RhCoP (F-43m)

The starting structure is a calculated one from the Alexandria database (agm003159346).

How was it computed?
r2SCAN: meta-GGA DFT (our DFT code), gave the structure
HSE06: hybrid DFT (our DFT code), relaxed for itself
PBEsol: plane-wave DFT (our DFT code), relaxed for itself

Computing times, on virtual CPUs of a shared AMD EPYC server
Method | k-points | One run
r2SCAN (our DFT code) | 13×13×13 | 20 s on 1 CPU
r2SCAN (GPAW) | 13×13×13 | not given
PBEsol (our DFT code) | 13×13×13 | 18 s on 1 CPU
SCAN+rVV10 (VASP) | 13×13×13 | not given
r2SCAN+rVV10 (our DFT code) | 13×13×13 | 14 s on 1 CPU
HSE12s (our DFT code) | 11×11×11 | 28 s on 4 CPUs
HSE06 (our DFT code) | 11×11×11 | 26 s on 4 CPUs
RPA@PBEsol (VASP) | n/a | not given
PBEsol+DMFT (w2dynamics) | 20×20×20 | not given
One run is the wall time to compute the 3-atom cell from scratch, at fixed geometry with those k-points, plus any analysis of its bands, orbitals and charges, which differs between methods. The RPA's time for a cell covers about twenty starts of its program, on the primitive cell and several k-meshes, which count as one run. DMFT's k-points and times are for primitive cells, which can have fewer atoms, and one run covers its bands and all the iterations of its loop.

The properties listed below are for a state with no moment on Co. The formation energy's elemental references include orthorhombic P. HSE06 tends to make a metal's bands too wide and its moments too large, so a GGA is often nearer to measurement. The density of states is a broadened average over interpolated bands, and can be 20% or more from the value at the Fermi level itself.

Where are the atoms?
The crystal is cubic (F-43m). Its primitive cell in JSON:
{"lattice_angstrom": [[0.0, 2.6635, 2.6635], [2.6635, 0.0, 2.6635], [2.6635, 2.6635, 0.0]], "species": ["P", "Co", "Rh"], "fractional": [[0.75, 0.75, 0.75], [0.0, 0.0, 0.0], [0.5, 0.5, 0.5]]}

What does the calculation predict?
Property | Method and value
Formation energy (eV/atom) | r2SCAN gives −0.606, HSE06 gives −0.584, PBEsol gives −0.687
Volume per atom (Å³) | r2SCAN gives 12.60, HSE06 gives 12.36, PBEsol gives 12.46
Bulk modulus (GPa) | PBEsol gives 248
Density of states at E_F (states/eV per atom) | r2SCAN gives 0.39, HSE06 gives 0.29, PBEsol gives 0.43
Shear modulus (GPa) | PBEsol gives 94
Debye temperature from elasticity (K) | PBEsol gives 478

It has no band gap in r2SCAN, and the states at the Fermi level are mainly Co d and Rh d. It has none in HSE12s or HSE06 either. Dynamical mean-field theory (PBEsol+DMFT in w2dynamics; U = 7.3 eV and J = 0.88 eV on Co d; U = 4.5 eV and J = 0.67 eV on Rh d; a static U of 2 eV on P p) describes the paramagnet at 600 K. Such results depend on U and J, and some true Mott insulators stay metals. The paramagnet is a Fermi liquid. It has a mass enhancement of 1.3 and no large unscreened d moment.

What is known of its stability?
At 0 K, r2SCAN finds no imaginary vibration at the zone centre. The RPA's numerical error is about 5 meV per atom in a crystal with a clear gap and 15 in one without (40 in a magnetic metal), or at times three times that, so it doesn't resolve smaller differences. Its formation energies count from magnetic elements whose own energies can be 0.1 to 0.2 eV per atom off. In RPA@PBEsol (VASP), at the r2SCAN geometry and so with some strain energy, this crystal's formation energy from the elements is −0.512 eV/atom.